Relaxed structures: NiO

In NiO, every Ni atom was replaced by Mg, Cd or Sn. Each began in the structure of NiO, and the atoms and the lattice relaxed within its symmetry.

SnO (Fm-3m), held on the lattice of NiO, relaxed in PBE (VASP):
{"group": "Fm-3m", "cell": {"a": 4.161}, "sites": [["O", "4b", 0, 0, 0.5], ["Sn", "4a", 0, 0, 0]]}
